Relaxed structures: BiSbTe3

Sheets with different numbers of (0001) layers were taken from layered BiSbTe3, stacked as in the bulk. Each sheet stands free in vacuum, and its atoms and in-plane lattice relaxed.

A sheet of BiSbTe3 (R3m), 3 layers, relaxed in PBE+D3(BJ) (GPAW):
15
Lattice="4.3063 0 0 -2.1532 3.7294 0 0 0 40.4059" pbc="T T F"
Te 0 2.486 6.432
Bi 2.153 1.243 8.194
Te 0 0 10.265
Sb 0 2.486 12.194
Te 2.153 1.243 13.886
Te 0 0 16.47
Bi 0 2.486 18.249
Te 2.153 1.243 20.311
Sb 0 0 22.248
Te 0 2.486 23.934
Te 2.153 1.243 26.52
Bi 0 0 28.305
Te 0 2.486 30.358
Sb 2.153 1.243 32.304
Te 0 0 33.975
